Relaxed structures: Pb3Se2Te

Films of Pb3Se2Te were cut with (10-10) or (11-20) faces. Each has the bulk's composition, and bare surfaces. Indices refer to the conventional cell of the ordered crystal (P-3m1). On the cubic axes of the simpler crystal in which Se and Te aren't told apart, (10-10) is of the type {211} and (11-20) is of the type {110}. The in-plane lattice was held at the bulk's, and all atoms relaxed.

Pb3Se2Te (P-3m1), relaxed in HSE06:
{"group": "P-3m1", "cell": {"a": 4.444, "c": 10.887}, "sites": [["Pb", "1a", 0, 0, 0], ["Pb", "2d", "1/3", "2/3", 0.6806], ["Se", "2d", "1/3", "2/3", 0.1603], ["Te", "1b", 0, 0, 0.5]]}

Pb3Se2Te (P-3m1), relaxed in r2SCAN+rVV10:
{"group": "P-3m1", "cell": {"a": 4.425, "c": 10.823}, "sites": [["Pb", "1a", 0, 0, 0], ["Pb", "2d", "1/3", "2/3", 0.6811], ["Se", "2d", "1/3", "2/3", 0.1599], ["Te", "1b", 0, 0, 0.5]]}

The (10-10) surface of Pb3Se2Te (P-3m1), 11.4 Å film, relaxed in HSE06:
18
Lattice="4.4437 0 0 0 10.8864 0 0 0 23.1474" pbc="T T F"
Se 0 1.773 6.583
Pb 0 7.582 6.826
Te 2.222 5.673 7.543
Pb 2.222 0.269 7.564
Pb 0 3.381 8.883
Se 0 9.094 9.165
Se 2.222 1.7 10.145
Pb 2.222 7.319 10.304
Pb 0 0 11.574
Te 0 5.443 11.574
Pb 2.222 3.567 12.844
Se 2.222 9.187 13.003
Se 0 1.792 13.982
Pb 0 7.505 14.265
Te 2.222 5.213 15.604
Pb 2.222 10.617 15.583
Pb 0 3.305 16.322
Se 0 9.114 16.565

The (10-10) surface of Pb3Se2Te (P-3m1), 11.4 Å film, relaxed in PBEsol:
18
Lattice="4.3949 0 0 0 10.7563 0 0 0 23.1474" pbc="T T F"
Se 0 1.754 6.634
Pb 0 7.484 6.862
Pb 2.197 0.238 7.617
Te 2.197 5.56 7.585
Pb 0 3.369 8.932
Se 0 9.013 9.186
Se 2.197 1.691 10.191
Pb 2.197 7.254 10.318
Pb 0 0 11.574
Te 0 5.378 11.574
Pb 2.197 3.503 12.83
Se 2.197 9.065 12.956
Se 0 1.744 13.962
Pb 0 7.388 14.215
Pb 2.197 10.519 15.53
Te 2.197 5.197 15.562
Pb 0 3.272 16.286
Se 0 9.002 16.513

The (10-10) surface of Pb3Se2Te (P-3m1), 11.4 Å film, relaxed in r2SCAN:
18
Lattice="4.4526 0 0 0 10.8961 0 0 0 23.1474" pbc="T T F"
Se 0 1.77 6.573
Pb 0 7.611 6.813
Te 2.226 5.688 7.528
Pb 2.226 0.257 7.552
Pb 0 3.386 8.877
Se 0 9.108 9.169
Se 2.226 1.698 10.137
Pb 2.226 7.33 10.304
Pb 0 0 11.574
Te 0 5.448 11.574
Pb 2.226 3.566 12.843
Se 2.226 9.198 13.01
Se 0 1.788 13.978
Pb 0 7.51 14.271
Te 2.226 5.208 15.619
Pb 2.226 10.639 15.595
Pb 0 3.285 16.334
Se 0 9.127 16.575

The (10-10) surface of Pb3Se2Te (P-3m1), 11.4 Å film, relaxed in r2SCAN+rVV10:
18
Lattice="4.4251 0 0 0 10.8229 0 0 0 23.1474" pbc="T T F"
Se 0 1.764 6.594
Pb 0 7.566 6.83
Pb 2.213 0.241 7.566
Te 2.213 5.64 7.555
Pb 0 3.377 8.896
Se 0 9.06 9.18
Se 2.213 1.687 10.15
Pb 2.213 7.296 10.321
Pb 0 0 11.574
Te 0 5.411 11.574
Pb 2.213 3.527 12.827
Se 2.213 9.135 12.998
Se 0 1.763 13.967
Pb 0 7.446 14.251
Te 2.213 5.183 15.593
Pb 2.213 10.582 15.582
Pb 0 3.257 16.318
Se 0 9.059 16.553

The (11-20) surface of Pb3Se2Te (P-3m1), 8.8 Å film, relaxed in HSE06:
24
Lattice="10.8864 0 0 0 7.6968 0 0 0 19.5909" pbc="T T F"
Te 5.443 3.848 6.265
Pb 3.473 1.217 6.543
Pb 7.414 6.48 6.543
Se 9.158 1.289 6.58
Pb 0 3.848 6.587
Se 1.728 6.408 6.58
Pb 7.33 2.628 8.336
Pb 3.557 5.068 8.336
Se 1.779 2.542 8.406
Se 9.108 5.155 8.406
Pb 0 0 8.458
Te 5.443 0 8.521
Pb 0 3.848 11.133
Te 5.443 3.848 11.07
Se 9.108 1.307 11.185
Se 1.779 6.39 11.185
Pb 3.557 1.22 11.255
Pb 7.33 6.477 11.255
Pb 0 0 13.004
Se 1.728 2.559 13.011
Pb 7.414 2.631 13.047
Pb 3.473 5.065 13.047
Se 9.158 5.137 13.011
Te 5.443 0 13.326

The (11-20) surface of Pb3Se2Te (P-3m1), 8.8 Å film, relaxed in PBEsol:
24
Lattice="10.7563 0 0 0 7.6121 0 0 0 19.5909" pbc="T T F"
Te 5.378 3.806 6.304
Se 9.058 1.27 6.578
Se 1.698 6.342 6.578
Pb 3.427 1.224 6.665
Pb 0 3.806 6.737
Pb 7.329 6.388 6.665
Pb 7.26 2.58 8.374
Pb 3.497 5.032 8.374
Pb 0 0 8.495
Te 5.378 0 8.64
Se 1.765 2.513 8.583
Se 8.991 5.099 8.583
Se 8.991 1.293 11.008
Te 5.378 3.806 10.95
Se 1.765 6.319 11.008
Pb 0 3.806 11.096
Pb 3.497 1.226 11.217
Pb 7.26 6.386 11.217
Pb 0 0 12.854
Pb 7.329 2.582 12.926
Pb 3.427 5.03 12.926
Se 1.698 2.536 13.013
Se 9.058 5.076 13.013
Te 5.378 0 13.287

The (11-20) surface of Pb3Se2Te (P-3m1), 8.8 Å film, relaxed in r2SCAN+rVV10:
24
Lattice="10.8229 0 0 0 7.6646 0 0 0 19.5909" pbc="T T F"
Te 5.411 3.832 6.305
Pb 3.441 1.217 6.567
Se 9.115 1.283 6.616
Pb 0 3.832 6.633
Se 1.708 6.382 6.616
Pb 7.382 6.447 6.567
Pb 7.296 2.612 8.387
Pb 3.527 5.052 8.387
Pb 0 0 8.52
Te 5.411 0 8.545
Se 1.773 2.527 8.47
Se 9.05 5.137 8.47
Te 5.411 3.832 11.046
Se 9.05 1.305 11.121
Pb 0 3.832 11.071
Se 1.773 6.36 11.121
Pb 3.527 1.22 11.204
Pb 7.296 6.445 11.204
Pb 0 0 12.958
Se 1.708 2.549 12.975
Pb 7.382 2.615 13.024
Pb 3.441 5.05 13.024
Se 9.115 5.115 12.975
Te 5.411 0 13.286
